Relaxed structures: BaMnWO6

Films of BaMnWO6 with (11-20) faces were cut to different thicknesses. Each has the bulk's composition, and bare surfaces. The in-plane lattice was held at the bulk's, and all atoms relaxed.

The (11-20) surface of BaMnWO6 (P312), 5.1 Å film, spin-polarized, relaxed in HSE06:
18
Lattice="5.7437 0 0 0 8.822 0 0 0 17.5735" pbc="T T F"
O 2.872 7.35 5.47
W 2.872 7.515 7.152
O 1.649 0.099 7.624
O 4.094 0.099 7.624
O 2.872 2.815 7.649
O 1.613 6.272 7.878
O 4.131 6.272 7.878
Ba 0 3.588 8.09
Mn 2.872 1.279 8.387
Mn 2.872 5.69 9.186
Ba 0 7.999 9.483
O 1.613 1.861 9.695
O 4.131 1.861 9.695
O 1.65 4.51 9.95
O 4.094 4.51 9.95
O 2.872 7.226 9.925
W 2.872 3.104 10.421
O 2.872 2.939 12.104

The (11-20) surface of BaMnWO6 (P312), 5.1 Å film, spin-polarized, relaxed in PBEsol:
18
Lattice="5.6732 0 0 0 8.8284 0 0 0 17.5735" pbc="T T F"
O 2.836 7.303 5.489
W 2.836 7.484 7.184
O 1.616 0.105 7.614
O 4.056 0.105 7.614
O 2.836 2.862 7.685
O 1.555 6.252 7.897
O 4.118 6.252 7.897
Ba 0 3.667 8.096
Mn 2.837 1.285 8.347
Mn 2.837 5.699 9.226
Ba 0 8.081 9.477
O 1.556 1.838 9.677
O 4.118 1.838 9.676
O 2.837 7.276 9.888
O 1.617 4.519 9.96
O 4.057 4.519 9.959
W 2.837 3.069 10.389
O 2.837 2.889 12.085

The (11-20) surface of BaMnWO6 (P312), 5.1 Å film, spin-polarized, relaxed in r2SCAN:
18
Lattice="5.7341 0 0 0 8.8538 0 0 0 17.5735" pbc="T T F"
O 2.868 7.399 5.458
W 2.867 7.546 7.15
O 1.639 0.103 7.632
O 4.096 0.103 7.632
O 2.867 2.824 7.656
O 1.601 6.287 7.861
O 4.133 6.287 7.861
Ba 0 3.583 8.068
Mn 2.867 1.282 8.401
Mn 2.867 5.709 9.173
Ba 0 8.01 9.506
O 1.601 1.86 9.713
O 4.133 1.86 9.713
O 1.638 4.53 9.942
O 4.095 4.53 9.942
O 2.867 7.251 9.917
W 2.867 3.119 10.423
O 2.867 2.973 12.116

The (11-20) surface of BaMnWO6 (P312), 7.6 Å film, spin-polarized, relaxed in HSE06:
27
Lattice="5.7437 0 0 0 8.822 0 0 0 20.1217" pbc="T T F"
O 4.177 6.32 6.429
O 3.91 2.574 6.532
O 2.229 8.697 7.124
O 4.617 0.026 7.577
Mn 3.394 1.387 7.586
Ba 5.662 4.109 7.591
W 3.395 7.357 7.58
O 2.134 6.143 8.319
O 1.935 2.417 8.549
O 4.274 2.091 9.053
O 4.074 7.158 9.343
O 3.991 4.498 9.652
Ba 0 0.198 10.061
W 2.872 2.999 10.061
Mn 2.872 5.935 10.061
O 1.753 4.498 10.47
O 1.67 7.158 10.779
O 1.47 2.091 11.069
O 3.808 2.417 11.573
O 3.61 6.143 11.803
O 1.127 0.026 12.545
Mn 2.349 1.387 12.536
Ba 0.082 4.109 12.531
W 2.349 7.357 12.542
O 3.515 8.697 12.998
O 1.833 2.574 13.59
O 1.566 6.32 13.693

The (11-20) surface of BaMnWO6 (P312), 7.6 Å film, spin-polarized, relaxed in PBEsol:
27
Lattice="5.6732 0 0 0 8.8284 0 0 0 20.1217" pbc="T T F"
O 3.867 2.596 6.545
O 4.227 6.297 6.471
O 2.238 8.728 7.148
O 4.63 0.037 7.57
Mn 3.375 1.37 7.571
W 3.416 7.358 7.603
Ba 5.612 4.112 7.651
O 2.12 6.146 8.311
O 1.892 2.378 8.555
O 4.256 2.114 9.033
O 4.071 7.162 9.371
O 3.974 4.502 9.687
Ba 0 0.242 10.061
W 2.837 2.988 10.061
Mn 2.837 5.938 10.061
O 1.7 4.502 10.435
O 1.603 7.162 10.751
O 1.417 2.114 11.089
O 3.781 2.378 11.567
O 3.553 6.146 11.81
Ba 0.061 4.112 12.47
W 2.257 7.358 12.518
O 1.043 0.037 12.552
Mn 2.299 1.37 12.551
O 3.436 8.728 12.974
O 1.807 2.596 13.576
O 1.447 6.297 13.651

The (11-20) surface of BaMnWO6 (P312), 7.6 Å film, spin-polarized, relaxed in r2SCAN:
27
Lattice="5.7341 0 0 0 8.8538 0 0 0 20.1217" pbc="T T F"
O 4.161 6.341 6.417
O 3.9 2.587 6.532
O 2.199 8.739 7.162
O 4.612 0.027 7.55
Mn 3.375 1.393 7.585
Ba 5.667 4.145 7.593
W 3.389 7.388 7.581
O 2.117 6.161 8.319
O 1.92 2.424 8.54
O 4.267 2.089 9.053
O 4.082 7.172 9.339
O 3.997 4.509 9.659
Ba 0 0.195 10.061
W 2.867 3.004 10.061
Mn 2.867 5.949 10.061
O 1.737 4.509 10.462
O 1.652 7.172 10.783
O 1.467 2.089 11.069
O 3.814 2.424 11.582
O 3.617 6.161 11.802
Mn 2.359 1.393 12.537
Ba 0.068 4.145 12.529
W 2.345 7.388 12.541
O 1.122 0.027 12.572
O 3.535 8.739 12.96
O 1.835 2.587 13.589
O 1.573 6.341 13.704

The (11-20) surface of BaMnWO6 (P312), 10.2 Å film, spin-polarized, relaxed in HSE06:
36
Lattice="5.7437 0 0 0 8.822 0 0 0 22.6699" pbc="T T F"
O 3.708 6.259 6.438
O 3.757 2.546 6.507
O 1.931 8.747 7.349
Ba 5.494 4.093 7.519
O 4.381 8.794 7.455
Mn 3.217 1.409 7.609
W 3.132 7.369 7.641
O 1.825 2.483 8.516
O 1.808 6.295 8.525
O 4.2 2.046 9.021
O 3.958 7.123 9.312
O 3.799 4.527 9.421
Ba 0.175 0.047 9.719
W 2.806 2.998 10.043
Mn 2.776 5.913 10.113
O 1.698 4.395 10.608
O 1.952 1.574 10.978
O 1.805 7.192 11.103
O 3.938 2.781 11.567
O 3.792 5.985 11.692
O 4.046 8.806 12.062
Mn 2.967 1.502 12.556
W 2.938 7.409 12.627
Ba 5.569 4.458 12.951
O 1.945 0.116 13.249
O 1.786 2.712 13.358
O 1.544 6.457 13.649
O 3.936 1.884 14.145
O 3.919 6.894 14.154
W 2.612 2.958 15.029
Mn 2.527 5.82 15.06
O 1.363 4.383 15.215
Ba 0.25 8.504 15.151
O 3.813 4.336 15.321
O 2.036 1.848 16.231
O 1.987 6.957 16.162

The (11-20) surface of BaMnWO6 (P312), 10.2 Å film, spin-polarized, relaxed in PBEsol:
36
Lattice="5.6732 0 0 0 8.8284 0 0 0 22.6699" pbc="T T F"
O 3.681 2.55 6.515
O 3.734 6.203 6.514
O 1.919 8.78 7.378
O 4.362 8.804 7.432
Ba 5.409 4.082 7.541
Mn 3.168 1.385 7.608
W 3.128 7.363 7.679
O 1.764 2.469 8.512
O 1.74 6.334 8.542
O 4.168 2.057 9.005
O 3.737 4.547 9.405
O 3.924 7.148 9.358
Ba 0.202 0.063 9.691
W 2.761 3.002 10.031
Mn 2.705 5.919 10.129
O 1.637 4.404 10.616
O 1.936 1.553 10.976
O 1.752 7.208 11.119
O 3.922 2.793 11.551
O 3.737 5.967 11.694
O 4.036 8.818 12.054
Mn 2.969 1.505 12.541
W 2.912 7.417 12.639
Ba 5.471 4.477 12.979
O 1.936 0.133 13.265
O 1.749 2.734 13.312
O 1.506 6.471 13.665
O 3.933 1.92 14.128
O 3.91 6.883 14.158
W 2.545 2.949 14.991
Mn 2.505 5.799 15.061
Ba 0.264 8.496 15.129
O 1.311 4.389 15.238
O 3.755 4.366 15.292
O 1.94 1.789 16.155
O 1.993 6.964 16.154

The (11-20) surface of BaMnWO6 (P312), 10.2 Å film, spin-polarized, relaxed in r2SCAN:
36
Lattice="5.7341 0 0 0 8.8538 0 0 0 22.6699" pbc="T T F"
O 3.728 2.561 6.501
O 3.7 6.256 6.454
O 1.911 8.788 7.356
O 4.369 8.825 7.422
Ba 5.486 4.124 7.515
Mn 3.193 1.411 7.602
W 3.123 7.396 7.644
O 1.793 2.479 8.514
O 1.766 6.335 8.529
O 4.183 2.047 9.015
O 3.942 7.155 9.318
O 3.768 4.545 9.403
Ba 0.181 0.051 9.705
W 2.787 3.006 10.04
Mn 2.743 5.932 10.113
O 1.668 4.409 10.616
O 1.949 1.569 10.987
O 1.786 7.222 11.115
O 3.948 2.795 11.555
O 3.785 5.996 11.683
O 4.066 8.836 12.054
Mn 2.991 1.505 12.557
W 2.947 7.433 12.63
Ba 5.553 4.478 12.965
O 1.966 0.118 13.267
O 1.793 2.728 13.352
O 1.552 6.474 13.655
O 3.969 1.908 14.141
O 3.941 6.906 14.156
W 2.611 2.969 15.026
Mn 2.542 5.838 15.068
O 1.365 4.398 15.248
Ba 0.248 8.551 15.155
O 3.823 4.361 15.314
O 2.034 1.829 16.216
O 2.006 6.988 16.169
